Relaxed structures: C

Sheets with different numbers of (0001) layers were taken from layered C, stacked as in the bulk. Each sheet stands free in vacuum, and its atoms and in-plane lattice relaxed.

C (R-3m), relaxed in rVV10:
{"group": "R-3m", "cell": {"a": 2.47, "c": 10.122}, "sites": [["C", "6c", 0, 0, 0.1666]]}
